Monoclinic MgCdZnO3 from first principles

The starting structure is that of Mg2ZnO3 (P-3m1), with 1/2 of the Mg replaced by Cd in one ordered arrangement.

Method
Structure relaxed by r2SCAN in the program VASP. Also run on that structure: the hybrid HSE06 (VASP). Relaxed separately: PBEsol (VASP).

Computing times, on virtual CPUs of a shared Intel Xeon server
Method | k-points | One run
r2SCAN (VASP) | 5×9×4 | not given
r2SCAN (GPAW) | 5×9×4 | 4.6 min on 8 CPUs
PBEsol (VASP) | 5×9×4 | not given
HSE06 (VASP) | 3×5×2 | not given
One run is the wall time to compute the 12-atom cell from scratch, at fixed geometry with those k-points, plus any analysis of its bands, orbitals and charges, which differs between methods.

Structure
{"space_group": "P21/m (No. 11)", "abc_angstrom": [5.507, 3.088, 7.601], "angles": [90, 90.18, 90], "sites": [["O", "2e", 0.887, 0.25, 0.1524], ["O", "2e", 0.4248, 0.75, 0.1646], ["O", "2e", 0.2815, 0.25, 0.5116], ["Mg", "2e", 0.5773, 0.25, 0.3294], ["Zn", "2e", 0.7418, 0.75, 0.0008], ["Cd", "2e", 0.0803, 0.75, 0.3304]]}

Mg has 6 O at 2.11 to 2.18 Å; Zn has 6 O at 2.08 to 2.36 Å; Cd has 6 O at 2.28 to 2.34 Å.

Stability
At 0 K, PBEsol finds no imaginary vibration at the zone centre.

Properties
Property | Method and value
Band gap (eV) | r2SCAN gives 1.60, HSE06 gives 2.58, PBEsol gives 0.97
Formation energy (eV/atom) | r2SCAN gives −1.894, PBEsol gives −1.713
Volume per atom (Å³) | r2SCAN gives 10.77, PBEsol gives 10.74
Bulk modulus (GPa) | PBEsol gives 157
Harmonic-mean electron mass (m_e) | r2SCAN gives 0.232, PBEsol gives 0.196
Harmonic-mean hole mass (m_e) | r2SCAN gives 0.94, PBEsol gives 0.90

In r2SCAN the gap is indirect; the valence edge is mainly O p; the conduction edge is mainly O s, Cd s and Zn s.